Relaxed structures: Co2AgSb4

In Co2AgSb4, a fraction x of the Co atoms was replaced by Ni. Every composition used one cell of 14 atoms with 4 of these sites, and the atoms and the lattice relaxed.

Co2AgSb4 (C2/m), relaxed in PBEsol:
{"group": "C2/m", "cell": {"a": 7.294, "b": 4.214, "c": 9.259, "beta": 105.25}, "sites": [["Ag", "2a", 0, 0, 0], ["Co", "4i", 0.1028, 0, 0.3091], ["Sb", "4i", 0.1093, 0.5, 0.828], ["Sb", "4i", 0.2017, 0, 0.6045]]}

Co2AgSb4 (C2/m), relaxed in HSE06:
{"group": "C2/m", "cell": {"a": 7.25, "b": 4.189, "c": 9.468, "beta": 104.8}, "sites": [["Ag", "2a", 0, 0, 0], ["Co", "4i", 0.1046, 0, 0.3123], ["Sb", "4i", 0.1068, 0.5, 0.8219], ["Sb", "4i", 0.2007, 0, 0.6029]]}

Co3NiAg2Sb8 (Cm), relaxed in HSE06:
{"group": "Cm", "cell": {"a": 18.49, "b": 4.21, "c": 7.293, "beta": 97.3}, "sites": [["Ag", "2a", 0.0003, 0.5, 0.4979], ["Ag", "2a", 0.0004, 0, 0.0021], ["Co", "2a", 0.1553, 0.5, 0.5507], ["Co", "2a", 0.1561, 0, 0.0508], ["Co", "2a", 0.3436, 0, 0.4524], ["Ni", "2a", 0.3482, 0.5, 0.9474], ["Sb", "2a", 0.0876, 0, 0.6949], ["Sb", "2a", 0.0894, 0.5, 0.1962], ["Sb", "2a", 0.1962, 0.5, 0.8967], ["Sb", "2a", 0.1976, 0, 0.3988], ["Sb", "2a", 0.3005, 0.5, 0.601], ["Sb", "2a", 0.3016, 0, 0.1024], ["Sb", "2a", 0.4105, 0.5, 0.3085], ["Sb", "2a", 0.4126, 0, 0.8001]]}

Ni2AgSb4 (C2/m), relaxed in PBEsol:
{"group": "C2/m", "cell": {"a": 7.029, "b": 4.05, "c": 10.564, "beta": 102.69}, "sites": [["Ag", "2a", 0, 0, 0], ["Ni", "4i", 0.0876, 0, 0.2667], ["Sb", "4i", 0.113, 0.5, 0.8357], ["Sb", "4i", 0.2091, 0, 0.6236]]}

Ni2AgSb4 (C2/m), relaxed in HSE06 (doubtful: it relaxed to a cell whose proportions differ from the given one's by over 8%):
{"group": "C2/m", "cell": {"a": 6.923, "b": 4.018, "c": 11.581, "beta": 105.86}, "sites": [["Ag", "2a", 0, 0, 0], ["Ni", "4i", 0.113, 0, 0.2537], ["Sb", "4i", 0.0937, 0.5, 0.8377], ["Sb", "4i", 0.1728, 0, 0.6398]]}
